Relaxed structures: WMo3S4Te4

In WMo3S4Te4, one Te atom in 16 (site 4 of 4) was replaced by P, As or Sb. All runs used one cell of 48 atoms, in which the atoms and the lattice relaxed.

WMo3S4Te4 (Cm), relaxed in r2SCAN+D3(BJ):
{"group": "Cm", "cell": {"a": 27.46, "b": 3.354, "c": 5.785, "beta": 102.14}, "sites": [["Mo", "2a", 0.1214, 0, 0.8035], ["Mo", "2a", 0.3838, 0, 0.7185], ["Mo", "2a", 0.3843, 0.5, 0.2191], ["S", "2a", 0.0642, 0.5, 0.8942], ["S", "2a", 0.1786, 0.5, 0.0088], ["S", "2a", 0.4387, 0, 0.1054], ["S", "2a", 0.4387, 0.5, 0.6084], ["Te", "2a", 0.053, 0, 0.3876], ["Te", "2a", 0.1891, 0, 0.5232], ["Te", "2a", 0.3136, 0, 0.9836], ["Te", "2a", 0.3136, 0.5, 0.4804], ["W", "2a", 0.1212, 0.5, 0.2674]]}

WMo3S4Te4 (Cm), relaxed in rVV10:
{"group": "Cm", "cell": {"a": 27.685, "b": 3.41, "c": 5.879, "beta": 102.23}, "sites": [["Mo", "2a", 0.1212, 0, 0.8046], ["Mo", "2a", 0.3841, 0, 0.7183], ["Mo", "2a", 0.3847, 0.5, 0.219], ["S", "2a", 0.0636, 0.5, 0.8939], ["S", "2a", 0.1788, 0.5, 0.0094], ["S", "2a", 0.4392, 0, 0.1054], ["S", "2a", 0.4393, 0.5, 0.6086], ["Te", "2a", 0.0522, 0, 0.3875], ["Te", "2a", 0.1895, 0, 0.5241], ["Te", "2a", 0.3131, 0, 0.9828], ["Te", "2a", 0.3132, 0.5, 0.4795], ["W", "2a", 0.121, 0.5, 0.2669]]}

P substituting for Te (site 4 of 4) in WMo3S4Te4 (Cm), 1 in 16, relaxed in r2SCAN+D3(BJ):
48
Lattice="-1.1722 6.6962 5.6602 1.1726 6.6964 -5.6604 -13.5834 -1.6745 0.1508" pbc="T T T"
Te -4.196 6.696 -4.791
S -11.059 6.685 -4.24
P -0.904 6.696 -4.117
Te -7.764 3.347 -3.548
Te -7.767 6.697 -3.545
Mo -9.823 5.021 -2.999
Mo -9.828 8.366 -3.003
Mo -2.741 6.696 -2.503
Mo -2.732 3.335 -2.429
Mo -2.731 10.057 -2.429
S -4.404 5.016 -1.918
S -4.404 8.377 -1.918
S -11.64 1.675 -1.401
S -11.652 5.022 -1.417
S -11.641 8.368 -1.401
S -1.42 1.652 -1.26
S -1.406 5.036 -1.326
S -1.406 8.357 -1.326
Te -8.358 1.677 -0.738
Te -8.35 5.021 -0.735
Te -8.357 8.37 -0.736
Mo -10.402 0 -0.163
Mo -10.404 3.354 -0.173
Mo -10.402 6.69 -0.174
Mo -10.405 10.044 -0.163
W -3.293 1.614 0.222
W -3.262 5.021 0.179
W -3.262 8.371 0.179
W -3.293 11.779 0.222
Te -5.264 3.35 0.889
Te -5.267 6.696 0.875
Te -5.264 10.042 0.888
S -12.221 3.347 1.416
S -12.22 6.697 1.416
S -12.233 10.055 1.421
Te -1.719 3.303 1.617
Te -1.706 6.696 1.619
Te -1.719 10.089 1.617
Te -8.942 3.347 2.11
Te -8.941 6.696 2.11
Mo -10.998 5.022 2.66
Mo -10.999 8.375 2.656
Mo -3.907 6.696 3.218
S -5.589 5.034 3.752
S -5.589 8.358 3.752
S -12.813 5.023 4.263
S -2.592 5.044 4.401
Te -9.529 5.019 4.924

P substituting for Te (site 4 of 4) in WMo3S4Te4 (Cm), 1 in 16, relaxed in rVV10:
48
Lattice="-1.1907 6.808 5.7512 1.1913 6.808 -5.7511 -13.7167 -1.7025 0.1702" pbc="T T T"
Te -4.249 6.808 -4.862
S -11.17 6.797 -4.296
P -0.901 6.808 -4.178
Te -7.822 3.403 -3.592
Te -7.826 6.808 -3.589
Mo -9.921 5.105 -3.037
Mo -9.924 8.505 -3.04
Mo -2.757 3.391 -2.458
Mo -2.766 6.808 -2.538
Mo -2.757 10.225 -2.458
S -4.454 5.1 -1.944
S -4.454 8.516 -1.944
S -11.76 1.703 -1.411
S -11.773 5.106 -1.428
S -11.761 8.507 -1.411
S -1.425 1.679 -1.275
S -1.41 5.121 -1.344
S -1.41 8.495 -1.344
Te -8.427 1.706 -0.738
Te -8.418 5.105 -0.735
Te -8.425 8.509 -0.736
Mo -10.508 0 -0.155
Mo -10.51 3.411 -0.166
Mo -10.508 6.801 -0.166
Mo -10.511 10.211 -0.154
W -3.324 1.637 0.23
W -3.292 5.106 0.183
W -3.292 8.51 0.182
W -3.324 11.979 0.23
Te -5.329 3.406 0.908
Te -5.334 6.808 0.895
Te -5.328 10.21 0.908
S -12.349 3.403 1.451
S -12.347 6.809 1.451
S -12.363 10.223 1.456
Te -1.725 3.358 1.65
Te -1.725 10.258 1.65
Te -1.712 6.808 1.653
Te -9.017 3.403 2.156
Te -9.016 6.808 2.157
Mo -11.113 5.105 2.714
Mo -11.114 8.515 2.709
Mo -3.952 6.808 3.279
S -5.657 5.118 3.819
S -5.657 8.498 3.819
S -12.951 5.106 4.344
S -2.616 5.128 4.476
Te -9.616 5.102 5.015

As substituting for Te (site 4 of 4) in WMo3S4Te4 (Cm), 1 in 16, relaxed in r2SCAN+D3(BJ):
48
Lattice="-1.1726 6.7043 5.6661 1.1729 6.7044 -5.6662 -13.5678 -1.6764 0.1549" pbc="T T T"
Te -4.163 6.704 -4.788
S -11.043 6.694 -4.239
As -0.75 6.704 -4.088
Te -7.753 3.351 -3.548
Te -7.755 6.705 -3.546
Mo -9.811 5.028 -2.999
Mo -9.815 8.376 -3.002
Mo -2.745 6.704 -2.483
Mo -2.737 3.34 -2.434
Mo -2.737 10.069 -2.434
S -4.412 5.022 -1.919
S -4.411 8.387 -1.919
S -11.626 1.677 -1.398
S -11.635 5.028 -1.412
S -11.627 8.379 -1.397
S -1.423 1.658 -1.271
S -1.415 5.038 -1.323
S -1.414 8.371 -1.323
Te -8.346 1.678 -0.735
Te -8.339 5.028 -0.732
Te -8.345 8.38 -0.734
Mo -10.39 0 -0.16
Mo -10.391 3.358 -0.169
Mo -10.39 6.699 -0.169
Mo -10.392 10.056 -0.16
W -3.293 1.635 0.207
W -3.271 5.026 0.179
W -3.27 8.382 0.178
W -3.293 11.774 0.207
Te -5.27 3.354 0.888
Te -5.271 6.704 0.877
Te -5.27 10.055 0.887
S -12.207 3.351 1.423
S -12.206 6.705 1.423
S -12.217 10.066 1.427
Te -1.726 3.314 1.617
Te -1.717 6.704 1.618
Te -1.726 10.094 1.617
Te -8.93 3.351 2.116
Te -8.929 6.705 2.116
Mo -10.986 5.028 2.667
Mo -10.987 8.385 2.663
Mo -3.912 6.704 3.221
S -5.593 5.038 3.752
S -5.593 8.37 3.752
S -12.799 5.028 4.272
S -2.596 5.046 4.395
Te -9.517 5.026 4.933

As substituting for Te (site 4 of 4) in WMo3S4Te4 (Cm), 1 in 16, relaxed in rVV10:
48
Lattice="-1.1914 6.8163 5.7576 1.1917 6.8163 -5.7575 -13.7042 -1.7044 0.1742" pbc="T T T"
Te -4.215 6.816 -4.86
S -11.156 6.806 -4.295
As -0.733 6.816 -4.145
Te -7.812 3.407 -3.593
Te -7.815 6.817 -3.591
Mo -9.909 5.111 -3.036
Mo -9.913 8.516 -3.04
Mo -2.765 3.395 -2.463
Mo -2.773 6.816 -2.516
Mo -2.765 10.237 -2.463
S -4.464 5.105 -1.946
S -4.464 8.527 -1.946
S -11.747 1.705 -1.408
S -11.758 5.112 -1.422
S -11.748 8.518 -1.408
S -1.429 1.686 -1.287
S -1.421 5.122 -1.341
S -1.421 8.51 -1.341
Te -8.415 1.706 -0.736
Te -8.408 5.111 -0.733
Te -8.415 8.52 -0.734
Mo -10.498 0 -0.152
Mo -10.498 3.414 -0.161
Mo -10.497 6.81 -0.161
Mo -10.5 10.224 -0.152
W -3.326 1.659 0.212
W -3.304 5.111 0.182
W -3.304 8.522 0.182
W -3.326 11.973 0.212
Te -5.338 3.409 0.907
Te -5.34 6.816 0.896
Te -5.337 10.223 0.907
S -12.336 3.407 1.458
S -12.335 6.817 1.458
S -12.348 10.234 1.463
Te -1.735 3.37 1.65
Te -1.735 10.263 1.65
Te -1.725 6.816 1.65
Te -9.008 3.407 2.163
Te -9.007 6.817 2.163
Mo -11.103 5.112 2.72
Mo -11.104 8.525 2.717
Mo -3.959 6.816 3.282
S -5.665 5.123 3.818
S -5.665 8.509 3.818
S -12.939 5.112 4.353
S -2.621 5.13 4.47
Te -9.606 5.11 5.024

Sb substituting for Te (site 4 of 4) in WMo3S4Te4 (Cm), 1 in 16, relaxed in r2SCAN+D3(BJ):
48
Lattice="-1.1733 6.7155 5.676 1.1734 6.7155 -5.6759 -13.5992 -1.6789 0.1502" pbc="T T T"
Te -4.139 6.715 -4.793
S -11.05 6.705 -4.244
Sb -0.535 6.715 -4.04
Te -7.765 3.355 -3.556
Te -7.765 6.718 -3.555
Mo -9.817 5.037 -3.003
Mo -9.828 8.391 -3.007
Mo -2.769 3.347 -2.45
Mo -2.781 6.715 -2.452
S -4.449 5.025 -1.926
S -4.448 8.406 -1.926
S -11.638 1.68 -1.398
S -11.638 5.037 -1.411
S -11.639 8.393 -1.398
S -1.448 1.669 -1.297
S -1.449 5.037 -1.318
S -1.449 8.394 -1.318
Te -8.358 1.679 -0.737
Te -8.351 5.037 -0.733
Te -8.359 8.394 -0.737
Mo -10.404 -0.001 -0.162
Mo -10.402 3.361 -0.168
Mo -10.402 6.712 -0.168
Mo -10.404 10.074 -0.162
W -3.319 1.67 0.175
W -3.31 5.031 0.174
W -3.31 8.399 0.174
W -3.318 11.761 0.175
Te -5.308 3.359 0.882
Te -5.304 6.716 0.874
Te -5.308 10.072 0.882
S -12.22 3.357 1.426
S -12.22 6.716 1.426
S -12.223 10.084 1.433
Te -1.752 3.336 1.614
Te -1.753 6.715 1.611
Te -1.752 10.095 1.615
Te -8.946 3.358 2.12
Te -8.945 6.716 2.12
Mo -11.002 5.037 2.67
Mo -11.001 8.398 2.669
Mo -3.942 3.368 3.226
Mo -3.943 6.715 3.219
S -5.624 5.045 3.742
S -5.624 8.386 3.742
S -12.813 5.037 4.279
S -2.621 5.046 4.379
Te -9.531 5.036 4.939

Sb substituting for Te (site 4 of 4) in WMo3S4Te4 (Cm), 1 in 16, relaxed in rVV10:
48
Lattice="-1.1924 6.8283 5.7677 1.1927 6.8282 -5.7676 -13.7409 -1.7073 0.1693" pbc="T T T"
Te -4.191 6.828 -4.864
S -11.164 6.818 -4.301
Sb -0.518 6.828 -4.096
Te -7.828 3.411 -3.602
Te -7.828 6.831 -3.601
Mo -9.918 5.121 -3.041
Mo -9.93 8.532 -3.045
Mo -2.798 3.402 -2.478
Mo -2.81 6.828 -2.483
Mo -2.798 10.254 -2.478
S -4.503 5.109 -1.951
S -4.502 8.547 -1.951
S -11.764 1.708 -1.41
S -11.763 5.121 -1.422
S -11.764 8.534 -1.41
S -1.455 1.696 -1.313
S -1.457 5.121 -1.335
S -1.457 8.535 -1.335
Te -8.432 1.707 -0.739
Te -8.424 5.121 -0.734
Te -8.432 8.535 -0.739
Mo -10.514 -0.001 -0.155
Mo -10.513 3.417 -0.16
Mo -10.513 6.825 -0.16
Mo -10.515 10.243 -0.155
W -3.353 1.695 0.18
W -3.345 5.116 0.178
W -3.344 8.54 0.178
W -3.353 11.961 0.18
Te -5.377 3.415 0.902
Te -5.374 6.828 0.894
Te -5.376 10.241 0.902
S -12.355 3.413 1.46
S -12.354 6.829 1.46
S -12.357 10.253 1.467
Te -1.762 3.392 1.648
Te -1.761 6.828 1.644
Te -1.762 10.264 1.648
Te -9.028 3.414 2.166
Te -9.027 6.828 2.166
Mo -11.123 5.121 2.723
Mo -11.122 8.538 2.722
Mo -3.991 6.828 3.281
S -5.698 5.131 3.809
S -5.698 8.526 3.809
S -12.958 5.121 4.359
S -2.648 5.132 4.455
Te -9.624 5.121 5.029
